Relaxed structures: ScBiO3

One point defect at a time was put into ScBiO3: Sc vacancy; Bi-on-Sc antisite; Bi vacancy. The perfect cell has 30 atoms. Its lattice was held, and the atoms relaxed.

ScBiO3 (R-3), relaxed in r2SCAN (VASP):
{"group": "R-3", "cell": {"a": 5.722, "c": 14.654}, "sites": [["Bi", "6c", 0, 0, 0.1375], ["O", "18f", 0.0295, 0.6165, 0.918], ["Sc", "6c", 0, 0, 0.3536]]}

ScBiO3 (R-3), relaxed in vdW-DF3-opt2 (Quantum ESPRESSO):
{"group": "R-3", "cell": {"a": 5.694, "c": 14.818}, "sites": [["Bi", "6c", 0, 0, 0.1362], ["O", "18f", 0.0269, 0.4062, 0.9197], ["Sc", "6c", 0, 0, 0.3522]]}

A neutral Sc vacancy in ScBiO3 (R-3), 30-atom cell, spin-polarized, relaxed in r2SCAN (VASP):
29
Lattice="-2.8612 4.9557 0 2.8612 4.9557 0 0 0 -14.6541" pbc="T T T"
Sc 0 3.304 -14.32
O -0.571 5.113 -13.411
O 1.58 6.86 -13.411
O -1.009 7.85 -13.411
Bi 0 0 -12.693
Bi 0 6.608 -11.787
O 0.551 1.503 -10.981
O -1.835 3.727 -10.981
O 1.284 4.681 -10.981
Sc 0 3.304 -10.125
Sc 0 0 -9.503
O -0.479 1.803 -8.543
O 1.539 3.639 -8.543
O -1.06 4.469 -8.543
Bi 0 6.608 -7.797
Bi 0 3.304 -7.001
O 0.467 5.134 -6.184
O -1.51 6.94 -6.184
O 1.043 7.749 -6.184
Sc 0 6.608 -4.595
O -1.003 5.104 -3.584
O 1.803 6.491 -3.584
O -0.801 8.228 -3.584
Bi 0 3.304 -2.784
Bi 0 0 -2.283
O 0.945 1.971 -1.114
O -1.627 3.152 -1.114
O 0.682 4.789 -1.114
Sc 0 6.608 -0.305

A neutral Sc vacancy in ScBiO3 (R-3), 30-atom cell, spin-polarized, relaxed in PBEsol (VASP):
29
Lattice="-2.8398 4.9188 0 2.8398 4.9188 0 0 0 -14.6932" pbc="T T T"
Sc 0 3.279 -14.362
O -0.578 5.068 -13.461
O 1.58 6.803 -13.461
O -1.002 7.804 -13.461
Bi 0 0 -12.735
Bi 0 6.558 -11.808
O 0.566 1.497 -10.998
O -1.827 3.68 -10.998
O 1.261 4.661 -10.998
Sc 0 3.279 -10.14
Sc 0 0 -9.534
O -0.478 1.786 -8.578
O 1.532 3.612 -8.578
O -1.055 4.44 -8.578
Bi 0 6.558 -7.834
Bi 0 3.279 -7.016
O 0.488 5.107 -6.203
O -1.501 6.862 -6.203
O 1.013 7.706 -6.203
Sc 0 6.558 -4.614
O -0.986 5.078 -3.592
O 1.775 6.445 -3.592
O -0.789 8.152 -3.592
Bi 0 3.279 -2.789
Bi 0 0 -2.292
O 0.925 1.917 -1.099
O -1.642 3.16 -1.099
O 0.717 4.761 -1.099
Sc 0 6.558 -0.297

A neutral Bi-on-Sc antisite in ScBiO3 (R-3), 30-atom cell, relaxed in r2SCAN (VASP):
30
Lattice="-2.8612 4.9557 0 2.8612 4.9557 0 0 0 -14.6541" pbc="T T T"
Sc 0 3.304 -14.352
O -0.571 5.12 -13.485
O 1.574 6.857 -13.485
O -1.003 7.846 -13.485
Bi 0 0 -12.806
Bi 0 6.608 -11.802
O 0.529 1.527 -11.156
O -1.803 3.734 -11.156
O 1.274 4.65 -11.156
Sc 0 3.304 -10.21
Sc 0 0 -9.723
O -0.893 1.712 -8.888
O 1.825 3.326 -8.888
O -0.932 4.873 -8.888
Bi 0 6.608 -7.885
Bi 0 3.304 -6.835
O 0.52 5.04 -5.718
O -1.618 6.941 -5.718
O 1.097 7.842 -5.718
Bi 0 0 -5.096
Sc 0 6.608 -4.395
O -1.319 5.274 -3.464
O 1.814 6.133 -3.464
O -0.496 8.417 -3.464
Bi 0 3.304 -2.866
Bi 0 0 -1.798
O 1.016 2.086 -1.201
O -1.563 3.033 -1.201
O 0.547 4.793 -1.201
Sc 0 6.608 -0.311

A neutral Bi-on-Sc antisite in ScBiO3 (R-3), 30-atom cell, relaxed in PBEsol (VASP):
30
Lattice="-2.8398 4.9188 0 2.8398 4.9188 0 0 0 -14.6932" pbc="T T T"
Sc 0 3.279 -14.395
O -0.575 5.073 -13.524
O 1.574 6.803 -13.524
O -0.999 7.799 -13.524
Bi 0 0 -12.815
Bi 0 6.558 -11.817
O 0.542 1.519 -11.144
O -1.795 3.69 -11.144
O 1.254 4.629 -11.144
Sc 0 3.279 -10.21
Sc 0 0 -9.706
O -0.825 1.711 -8.85
O 1.771 3.349 -8.85
O -0.946 4.778 -8.85
Bi 0 6.558 -7.842
Bi 0 3.279 -6.936
O 0.548 5.049 -5.817
O -1.581 6.838 -5.817
O 1.033 7.787 -5.817
Bi 0 0 -5.152
Sc 0 6.558 -4.433
O -1.285 5.228 -3.503
O 1.795 6.11 -3.503
O -0.509 8.336 -3.503
Bi 0 3.279 -2.876
Bi 0 0 -1.823
O 1.011 2.059 -1.193
O -1.562 3.014 -1.193
O 0.551 4.765 -1.193
Sc 0 6.558 -0.298

A neutral Bi-on-Sc antisite in ScBiO3 (R-3), 30-atom cell, relaxed in vdW-DF3-opt2 (Quantum ESPRESSO):
30
Lattice="-2.8468 4.9309 0 2.8468 4.9309 0 0 0 -14.8181" pbc="T T T"
Sc 0 3.287 -14.53
O -0.585 5.08 -13.647
O 1.587 6.815 -13.647
O -1.002 7.828 -13.647
Bi 0 0 -12.93
Bi 0 6.574 -11.917
O 0.549 1.529 -11.234
O -1.797 3.691 -11.234
O 1.249 4.641 -11.234
Sc 0 3.287 -10.293
Sc 0 0 -9.802
O -0.838 1.708 -8.938
O 1.787 3.351 -8.938
O -0.949 4.803 -8.938
Bi 0 6.574 -7.928
Bi 0 3.287 -6.977
O 0.543 5.05 -5.848
O -1.592 6.866 -5.848
O 1.048 7.807 -5.848
Bi 0 0 -5.189
Sc 0 6.574 -4.471
O -1.282 5.243 -3.531
O 1.794 6.13 -3.531
O -0.512 8.351 -3.531
Bi 0 3.287 -2.907
Bi 0 0 -1.836
O 1.017 2.06 -1.2
O -1.571 3.021 -1.2
O 0.555 4.781 -1.2
Sc 0 6.574 -0.297

A neutral Bi vacancy in ScBiO3 (R-3), 30-atom cell, spin-polarized, relaxed in r2SCAN (VASP):
29
Lattice="-2.8612 4.9557 0 2.8612 4.9557 0 0 0 -14.6541" pbc="T T T"
Sc 0 3.304 -14.405
O -0.635 5.106 -13.44
O 1.617 6.809 -13.44
O -0.983 7.908 -13.44
Bi 0 0 -12.667
Bi 0 6.608 -11.826
O 0.63 1.504 -10.919
O -1.873 3.658 -10.919
O 1.244 4.749 -10.919
Sc 0 3.304 -9.972
Sc 0 0 -9.443
O -0.652 1.803 -8.531
O 1.626 3.49 -8.531
O -0.974 4.619 -8.531
Bi 0 6.608 -7.713
Bi 0 3.304 -6.654
O 1.043 5.361 -6.066
O -1.601 6.327 -6.066
O 0.558 8.134 -6.066
Sc 0 0 -4.949
Sc 0 6.608 -4.588
O -0.837 1.726 -3.925
O 1.785 3.368 -3.925
O -0.948 4.817 -3.925
Bi 0 3.304 -2.723
O 1.063 2.161 -1.255
O -1.522 2.954 -1.255
O 0.458 4.796 -1.255
Sc 0 6.608 -0.456

A neutral Bi vacancy in ScBiO3 (R-3), 30-atom cell, spin-polarized, relaxed in PBEsol (VASP):
29
Lattice="-2.8398 4.9188 0 2.8398 4.9188 0 0 0 -14.6932" pbc="T T T"
Sc 0 3.279 -14.456
O -0.651 5.064 -13.492
O 1.62 6.742 -13.492
O -0.969 7.869 -13.492
Bi 0 0 -12.688
Bi 0 6.558 -11.848
O 0.636 1.498 -10.934
O -1.86 3.619 -10.934
O 1.225 4.72 -10.934
Sc 0 3.279 -9.985
Sc 0 0 -9.464
O -0.642 1.785 -8.56
O 1.616 3.47 -8.56
O -0.973 4.583 -8.56
Bi 0 6.558 -7.737
Bi 0 3.279 -6.667
O 1.04 5.318 -6.078
O -1.594 6.278 -6.078
O 0.554 8.08 -6.078
Sc 0 0 -4.968
Sc 0 6.558 -4.609
O -0.838 1.704 -3.945
O 1.783 3.341 -3.945
O -0.946 4.792 -3.945
Bi 0 3.279 -2.733
O 1.065 2.151 -1.251
O -1.509 2.921 -1.251
O 0.444 4.765 -1.251
Sc 0 6.558 -0.452
